Relaxed structures: Hg4ZnSeTe4

In Hg4ZnSeTe4, every Zn atom was replaced by Be, Mg or Cd. Each began in the structure of Hg4ZnSeTe4, and the atoms and the lattice relaxed within its symmetry.

Hg4ZnSeTe4 (R3m), relaxed in vdW-DF-cx (VASP):
{"group": "R3m", "cell": {"a": 4.512, "c": 55.343}, "sites": [["Hg", "3a", 0, 0, 0.0005], ["Hg", "3a", 0, 0, 0.202], ["Hg", "3a", 0, 0, 0.5978], ["Hg", "3a", 0, 0, 0.7985], ["Se", "3a", 0, 0, 0.5497], ["Te", "3a", 0, 0, 0.1508], ["Te", "3a", 0, 0, 0.3528], ["Te", "3a", 0, 0, 0.7474], ["Te", "3a", 0, 0, 0.9499], ["Zn", "3a", 0, 0, 0.4006]]}

Hg4ZnSeTe4 (R3m), relaxed in N12 (VASP):
{"group": "R3m", "cell": {"a": 4.526, "c": 55.423}, "sites": [["Hg", "3a", 0, 0, 0.0007], ["Hg", "3a", 0, 0, 0.2019], ["Hg", "3a", 0, 0, 0.5981], ["Hg", "3a", 0, 0, 0.7985], ["Se", "3a", 0, 0, 0.5499], ["Te", "3a", 0, 0, 0.1507], ["Te", "3a", 0, 0, 0.3526], ["Te", "3a", 0, 0, 0.7474], ["Te", "3a", 0, 0, 0.95], ["Zn", "3a", 0, 0, 0.4002]]}

Hg4ZnSeTe4 (R3m), relaxed in r2SCAN+D3(BJ)-ATM (our DFT code):
{"group": "R3m", "cell": {"a": 4.507, "c": 55.287}, "sites": [["Hg", "3a", 0, 0, 0.0005], ["Hg", "3a", 0, 0, 0.202], ["Hg", "3a", 0, 0, 0.5978], ["Hg", "3a", 0, 0, 0.7985], ["Se", "3a", 0, 0, 0.5497], ["Te", "3a", 0, 0, 0.1509], ["Te", "3a", 0, 0, 0.3528], ["Te", "3a", 0, 0, 0.7475], ["Te", "3a", 0, 0, 0.9498], ["Zn", "3a", 0, 0, 0.4005]]}

Hg4BeSeTe4 (R3m), relaxed in r2SCAN (our DFT code):
{"group": "R3m", "cell": {"a": 4.462, "c": 55.124}, "sites": [["Be", "3a", 0, 0, 0.3997], ["Hg", "3a", 0, 0, 0.0023], ["Hg", "3a", 0, 0, 0.2011], ["Hg", "3a", 0, 0, 0.5982], ["Hg", "3a", 0, 0, 0.7962], ["Se", "3a", 0, 0, 0.5502], ["Te", "3a", 0, 0, 0.1499], ["Te", "3a", 0, 0, 0.3558], ["Te", "3a", 0, 0, 0.7451], ["Te", "3a", 0, 0, 0.9516]]}

Hg4BeSeTe4 (R3m), relaxed in N12 (VASP):
{"group": "R3m", "cell": {"a": 4.458, "c": 54.891}, "sites": [["Be", "3a", 0, 0, 0.6003], ["Hg", "3a", 0, 0, 0.2039], ["Hg", "3a", 0, 0, 0.4015], ["Hg", "3a", 0, 0, 0.799], ["Hg", "3a", 0, 0, 0.9974], ["Se", "3a", 0, 0, 0.4498], ["Te", "3a", 0, 0, 0.0483], ["Te", "3a", 0, 0, 0.2553], ["Te", "3a", 0, 0, 0.6441], ["Te", "3a", 0, 0, 0.8504]]}

Hg4BeSeTe4 (R3m), relaxed in r2SCAN+D3(BJ)-ATM (our DFT code):
{"group": "R3m", "cell": {"a": 4.438, "c": 54.923}, "sites": [["Be", "3a", 0, 0, 0.3998], ["Hg", "3a", 0, 0, 0.0022], ["Hg", "3a", 0, 0, 0.2011], ["Hg", "3a", 0, 0, 0.5981], ["Hg", "3a", 0, 0, 0.796], ["Se", "3a", 0, 0, 0.5502], ["Te", "3a", 0, 0, 0.1499], ["Te", "3a", 0, 0, 0.3559], ["Te", "3a", 0, 0, 0.745], ["Te", "3a", 0, 0, 0.9517]]}

Hg4MgSeTe4 (R3m), relaxed in r2SCAN (our DFT code):
{"group": "R3m", "cell": {"a": 4.588, "c": 55.865}, "sites": [["Hg", "3a", 0, 0, 0.001], ["Hg", "3a", 0, 0, 0.1994], ["Hg", "3a", 0, 0, 0.4024], ["Hg", "3a", 0, 0, 0.7972], ["Mg", "3a", 0, 0, 0.5995], ["Se", "3a", 0, 0, 0.4504], ["Te", "3a", 0, 0, 0.0516], ["Te", "3a", 0, 0, 0.2505], ["Te", "3a", 0, 0, 0.6497], ["Te", "3a", 0, 0, 0.8483]]}

Hg4MgSeTe4 (R3m), relaxed in N12 (VASP):
{"group": "R3m", "cell": {"a": 4.579, "c": 55.763}, "sites": [["Hg", "3a", 0, 0, 0.0007], ["Hg", "3a", 0, 0, 0.1997], ["Hg", "3a", 0, 0, 0.4023], ["Hg", "3a", 0, 0, 0.7976], ["Mg", "3a", 0, 0, 0.5993], ["Se", "3a", 0, 0, 0.4504], ["Te", "3a", 0, 0, 0.0513], ["Te", "3a", 0, 0, 0.2507], ["Te", "3a", 0, 0, 0.6494], ["Te", "3a", 0, 0, 0.8486]]}

Hg4MgSeTe4 (R3m), relaxed in r2SCAN+D3(BJ)-ATM (our DFT code):
{"group": "R3m", "cell": {"a": 4.567, "c": 55.594}, "sites": [["Hg", "3a", 0, 0, 0.2028], ["Hg", "3a", 0, 0, 0.5975], ["Hg", "3a", 0, 0, 0.8006], ["Hg", "3a", 0, 0, 0.999], ["Mg", "3a", 0, 0, 0.4006], ["Se", "3a", 0, 0, 0.5495], ["Te", "3a", 0, 0, 0.1517], ["Te", "3a", 0, 0, 0.3503], ["Te", "3a", 0, 0, 0.7495], ["Te", "3a", 0, 0, 0.9484]]}

Hg4CdSeTe4 (R3m), relaxed in r2SCAN (our DFT code):
{"group": "R3m", "cell": {"a": 4.598, "c": 56.119}, "sites": [["Cd", "3a", 0, 0, 0.6], ["Hg", "3a", 0, 0, 0.0015], ["Hg", "3a", 0, 0, 0.1987], ["Hg", "3a", 0, 0, 0.4026], ["Hg", "3a", 0, 0, 0.7971], ["Se", "3a", 0, 0, 0.4504], ["Te", "3a", 0, 0, 0.052], ["Te", "3a", 0, 0, 0.2494], ["Te", "3a", 0, 0, 0.6505], ["Te", "3a", 0, 0, 0.8479]]}

Hg4CdSeTe4 (R3m), relaxed in vdW-DF-cx (VASP):
{"group": "R3m", "cell": {"a": 4.578, "c": 55.915}, "sites": [["Cd", "3a", 0, 0, 0.4], ["Hg", "3a", 0, 0, 0.203], ["Hg", "3a", 0, 0, 0.5973], ["Hg", "3a", 0, 0, 0.8012], ["Hg", "3a", 0, 0, 0.9985], ["Se", "3a", 0, 0, 0.5495], ["Te", "3a", 0, 0, 0.1521], ["Te", "3a", 0, 0, 0.3496], ["Te", "3a", 0, 0, 0.7506], ["Te", "3a", 0, 0, 0.9481]]}

Hg4CdSeTe4 (R3m), relaxed in N12 (VASP):
{"group": "R3m", "cell": {"a": 4.59, "c": 56.06}, "sites": [["Cd", "3a", 0, 0, 0.6], ["Hg", "3a", 0, 0, 0.0013], ["Hg", "3a", 0, 0, 0.1989], ["Hg", "3a", 0, 0, 0.4026], ["Hg", "3a", 0, 0, 0.7973], ["Se", "3a", 0, 0, 0.4503], ["Te", "3a", 0, 0, 0.0517], ["Te", "3a", 0, 0, 0.2496], ["Te", "3a", 0, 0, 0.6504], ["Te", "3a", 0, 0, 0.848]]}

Hg4CdSeTe4 (R3m), relaxed in r2SCAN+D3(BJ)-ATM (our DFT code):
{"group": "R3m", "cell": {"a": 4.576, "c": 55.864}, "sites": [["Cd", "3a", 0, 0, 0.4], ["Hg", "3a", 0, 0, 0.203], ["Hg", "3a", 0, 0, 0.5973], ["Hg", "3a", 0, 0, 0.8013], ["Hg", "3a", 0, 0, 0.9984], ["Se", "3a", 0, 0, 0.5496], ["Te", "3a", 0, 0, 0.1522], ["Te", "3a", 0, 0, 0.3495], ["Te", "3a", 0, 0, 0.7506], ["Te", "3a", 0, 0, 0.948]]}

Hg4CdSeTe4 (R3m), held on the lattice of Hg4ZnSeTe4, relaxed in r2SCAN (our DFT code):
{"group": "R3m", "cell": {"a": 4.529, "c": 55.523}, "sites": [["Cd", "3a", 0, 0, 0.6], ["Hg", "3a", 0, 0, 0.0017], ["Hg", "3a", 0, 0, 0.1988], ["Hg", "3a", 0, 0, 0.4028], ["Hg", "3a", 0, 0, 0.797], ["Se", "3a", 0, 0, 0.4505], ["Te", "3a", 0, 0, 0.0519], ["Te", "3a", 0, 0, 0.2493], ["Te", "3a", 0, 0, 0.6504], ["Te", "3a", 0, 0, 0.8477]]}

Hg4CdSeTe4 (R3m), held on the lattice of Hg4ZnSeTe4, relaxed in N12 (VASP):
{"group": "R3m", "cell": {"a": 4.526, "c": 55.418}, "sites": [["Cd", "3a", 0, 0, 0.6], ["Hg", "3a", 0, 0, 0.0014], ["Hg", "3a", 0, 0, 0.1989], ["Hg", "3a", 0, 0, 0.4027], ["Hg", "3a", 0, 0, 0.7971], ["Se", "3a", 0, 0, 0.4505], ["Te", "3a", 0, 0, 0.0517], ["Te", "3a", 0, 0, 0.2495], ["Te", "3a", 0, 0, 0.6503], ["Te", "3a", 0, 0, 0.8479]]}

Hg4CdSeTe4 (R3m), held on the lattice of Hg4ZnSeTe4, relaxed in r2SCAN+D3(BJ)-ATM (our DFT code):
{"group": "R3m", "cell": {"a": 4.507, "c": 55.286}, "sites": [["Cd", "3a", 0, 0, 0.4], ["Hg", "3a", 0, 0, 0.2031], ["Hg", "3a", 0, 0, 0.5972], ["Hg", "3a", 0, 0, 0.8012], ["Hg", "3a", 0, 0, 0.9983], ["Se", "3a", 0, 0, 0.5494], ["Te", "3a", 0, 0, 0.1523], ["Te", "3a", 0, 0, 0.3496], ["Te", "3a", 0, 0, 0.7508], ["Te", "3a", 0, 0, 0.9481]]}
